Relaxed structures: AgCu6

In AgCu6, one Ag atom in 5 was replaced by Zn or Pt. All runs used one cell of 35 atoms, in which the atoms and the lattice relaxed.

AgCu6 (I4/mmm), relaxed in r2SCAN:
{"group": "I4/mmm", "cell": {"a": 2.655, "c": 24.472}, "sites": [["Ag", "2a", 0, 0, 0], ["Cu", "4e", 0, 0, 0.1488], ["Cu", "4e", 0, 0, 0.2837], ["Cu", "4e", 0, 0, 0.4186]]}

AgCu6 (I4/mmm), relaxed in PBEsol:
{"group": "I4/mmm", "cell": {"a": 2.62, "c": 24.741}, "sites": [["Ag", "2a", 0, 0, 0], ["Cu", "4e", 0, 0, 0.1483], ["Cu", "4e", 0, 0, 0.2839], ["Cu", "4e", 0, 0, 0.4195]]}

AgCu6 (I4/mmm), relaxed in HSE06:
{"group": "I4/mmm", "cell": {"a": 2.691, "c": 24.826}, "sites": [["Ag", "2a", 0, 0, 0], ["Cu", "4e", 0, 0, 0.1484], ["Cu", "4e", 0, 0, 0.2838], ["Cu", "4e", 0, 0, 0.4194]]}

AgCu6 (I4/mmm), relaxed in HISS:
{"group": "I4/mmm", "cell": {"a": 2.693, "c": 24.777}, "sites": [["Ag", "2a", 0, 0, 0], ["Cu", "4e", 0, 0, 0.1485], ["Cu", "4e", 0, 0, 0.2838], ["Cu", "4e", 0, 0, 0.4194]]}

Zn substituting for Ag in AgCu6 (I4/mmm), 1 in 5, relaxed in r2SCAN:
{"group": "I4/m", "cell": {"a": 5.845, "c": 24.997}, "sites": [["Ag", "8h", 0.1135, 0.6978, 0.5], ["Cu", "4e", 0, 0, 0.1486], ["Cu", "4e", 0, 0, 0.2839], ["Cu", "4e", 0, 0, 0.42], ["Cu", "16i", 0.0985, 0.7019, 0.0802], ["Cu", "16i", 0.0996, 0.7003, 0.352], ["Cu", "16i", 0.1002, 0.6997, 0.216], ["Zn", "2a", 0, 0, 0]]}

Zn substituting for Ag in AgCu6 (I4/mmm), 1 in 5, relaxed in PBEsol:
{"group": "I4/m", "cell": {"a": 5.813, "c": 24.908}, "sites": [["Ag", "8h", 0.113, 0.6978, 0.5], ["Cu", "4e", 0, 0, 0.1481], ["Cu", "4e", 0, 0, 0.284], ["Cu", "4e", 0, 0, 0.4206], ["Cu", "16i", 0.0986, 0.7014, 0.0797], ["Cu", "16i", 0.0997, 0.7004, 0.3523], ["Cu", "16i", 0.1001, 0.6997, 0.2159], ["Zn", "2a", 0, 0, 0]]}

Zn substituting for Ag in AgCu6 (I4/mmm), 1 in 5, relaxed in HSE06:
{"group": "I4/m", "cell": {"a": 5.938, "c": 25.278}, "sites": [["Ag", "8h", 0.1122, 0.6979, 0.5], ["Cu", "4e", 0, 0, 0.1483], ["Cu", "4e", 0, 0, 0.2839], ["Cu", "4e", 0, 0, 0.4206], ["Cu", "16i", 0.0987, 0.7016, 0.0797], ["Cu", "16i", 0.0997, 0.7003, 0.3522], ["Cu", "16i", 0.1002, 0.6997, 0.216], ["Zn", "2a", 0, 0, 0]]}

Pt substituting for Ag in AgCu6 (I4/mmm), 1 in 5, relaxed in r2SCAN:
{"group": "I4/m", "cell": {"a": 5.926, "c": 24.447}, "sites": [["Ag", "8h", 0.0988, 0.7008, 0.5], ["Cu", "4e", 0, 0, 0.149], ["Cu", "4e", 0, 0, 0.2842], ["Cu", "4e", 0, 0, 0.4189], ["Cu", "16i", 0.0987, 0.6986, 0.352], ["Cu", "16i", 0.0991, 0.7045, 0.0801], ["Cu", "16i", 0.1005, 0.7, 0.2162], ["Pt", "2a", 0, 0, 0]]}

Pt substituting for Ag in AgCu6 (I4/mmm), 1 in 5, relaxed in PBEsol:
{"group": "I4/m", "cell": {"a": 5.89, "c": 24.386}, "sites": [["Ag", "8h", 0.0988, 0.7007, 0.5], ["Cu", "4e", 0, 0, 0.1485], ["Cu", "4e", 0, 0, 0.2843], ["Cu", "4e", 0, 0, 0.4196], ["Cu", "16i", 0.0988, 0.6988, 0.3523], ["Cu", "16i", 0.0992, 0.704, 0.0795], ["Cu", "16i", 0.1004, 0.7001, 0.216], ["Pt", "2a", 0, 0, 0]]}

Pt substituting for Ag in AgCu6 (I4/mmm), 1 in 5, relaxed in HSE06:
{"group": "I4/m", "cell": {"a": 6.003, "c": 24.809}, "sites": [["Ag", "8h", 0.0999, 0.7007, 0.5], ["Cu", "4e", 0, 0, 0.1486], ["Cu", "4e", 0, 0, 0.2843], ["Cu", "4e", 0, 0, 0.4198], ["Cu", "16i", 0.0984, 0.6985, 0.3524], ["Cu", "16i", 0.0988, 0.7054, 0.079], ["Cu", "16i", 0.1005, 0.7001, 0.216], ["Pt", "2a", 0, 0, 0]]}

Pt substituting for Ag in AgCu6 (I4/mmm), 1 in 5, relaxed in HISS:
{"group": "I4/m", "cell": {"a": 6.003, "c": 24.758}, "sites": [["Ag", "8h", 0.0999, 0.7006, 0.5], ["Cu", "4e", 0, 0, 0.1487], ["Cu", "4e", 0, 0, 0.2843], ["Cu", "4e", 0, 0, 0.4197], ["Cu", "16i", 0.0984, 0.6984, 0.3523], ["Cu", "16i", 0.0987, 0.7056, 0.0791], ["Cu", "16i", 0.1005, 0.7002, 0.2161], ["Pt", "2a", 0, 0, 0]]}
